Relaxed structures: PdNiGe2

The outermost plane of Ni on both faces of a (100) film of PdNiGe2 was replaced by Co, Ir or Pt. The film has 20 atoms in its cell. They relaxed, at the in-plane lattice that an earlier step gave it.

A (100) film of PdNiGe2, about 9 Å thick (on the ordered crystal's own axes), relaxed in PBEsol:
20
Lattice="5.5359 0 0 0 5.9803 0 0 0 20.0356" pbc="T T F"
Ge 5.104 0.36 6.544
Ge 2.4 2.541 6.537
Pd 1.49 4.874 6.584
Ni 4.172 4.142 6.801
Ni 1.357 1.17 8.231
Ge 0.362 3.464 8.218
Pd 4.107 1.865 8.298
Ge 3.131 5.511 8.3
Ge 5.245 0.492 10.018
Ge 2.363 2.473 10.018
Ni 4.188 4.146 10.018
Pd 1.436 4.84 10.018
Pd 4.107 1.865 11.738
Ge 3.131 5.511 11.736
Ni 1.357 1.17 11.804
Ge 0.362 3.464 11.817
Ni 4.172 4.142 13.234
Ge 5.104 0.36 13.491
Ge 2.4 2.541 13.498
Pd 1.49 4.874 13.451

A (100) film of PdNiGe2, about 9 Å thick (on the ordered crystal's own axes), with Co for the outermost Ni, relaxed in PBEsol:
20
Lattice="5.5359 0 0 0 5.9803 0 0 0 19.9598" pbc="T T F"
Ge 2.445 2.575 6.507
Pd 1.506 4.876 6.519
Ge 5.094 0.309 6.564
Co 4.174 4.166 6.765
Ni 1.356 1.178 8.166
Ge 0.35 3.48 8.156
Pd 4.106 1.864 8.261
Ge 3.124 5.491 8.267
Ge 5.236 0.493 9.98
Ge 2.34 2.46 9.98
Ni 4.172 4.134 9.98
Pd 1.421 4.838 9.98
Pd 4.106 1.864 11.699
Ge 3.124 5.491 11.693
Ni 1.356 1.178 11.794
Ge 0.35 3.48 11.804
Co 4.174 4.166 13.195
Ge 5.094 0.309 13.396
Pd 1.506 4.876 13.441
Ge 2.445 2.575 13.453

A (100) film of PdNiGe2, about 9 Å thick (on the ordered crystal's own axes), with Ir for the outermost Ni, relaxed in PBEsol:
20
Lattice="5.5359 0 0 0 5.9803 0 0 0 19.9598" pbc="T T F"
Ge 5.098 0.455 6.395
Ge 2.401 2.508 6.421
Pd 1.465 4.881 6.508
Ir 4.205 4.173 6.611
Ni 1.356 1.174 8.166
Ge 0.38 3.447 8.17
Pd 4.108 1.836 8.264
Ge 3.123 5.499 8.264
Ge 5.229 0.462 9.98
Ge 2.364 2.443 9.98
Ni 4.179 4.131 9.98
Pd 1.436 4.82 9.98
Pd 4.108 1.836 11.696
Ge 3.123 5.499 11.696
Ni 1.356 1.174 11.794
Ge 0.38 3.447 11.79
Ir 4.205 4.173 13.349
Ge 2.401 2.508 13.539
Pd 1.465 4.881 13.452
Ge 5.098 0.455 13.565

A (100) film of PdNiGe2, about 9 Å thick (on the ordered crystal's own axes), with Pt for the outermost Ni, relaxed in PBEsol:
20
Lattice="5.5359 0 0 0 5.9803 0 0 0 19.9598" pbc="T T F"
Ge 5.14 0.515 6.327
Ge 2.311 2.469 6.405
Pd 1.451 4.893 6.529
Pt 4.196 4.152 6.563
Ni 1.365 1.165 8.246
Pd 4.117 1.822 8.231
Ge 0.384 3.438 8.191
Ge 3.129 5.503 8.258
Ge 5.219 0.458 9.98
Ge 2.418 2.471 9.98
Ni 4.206 4.133 9.98
Pd 1.448 4.829 9.98
Ni 1.365 1.165 11.713
Pd 4.117 1.822 11.729
Ge 3.129 5.503 11.702
Ge 0.384 3.438 11.769
Pt 4.196 4.152 13.397
Pd 1.451 4.893 13.431
Ge 5.14 0.515 13.632
Ge 2.311 2.469 13.555
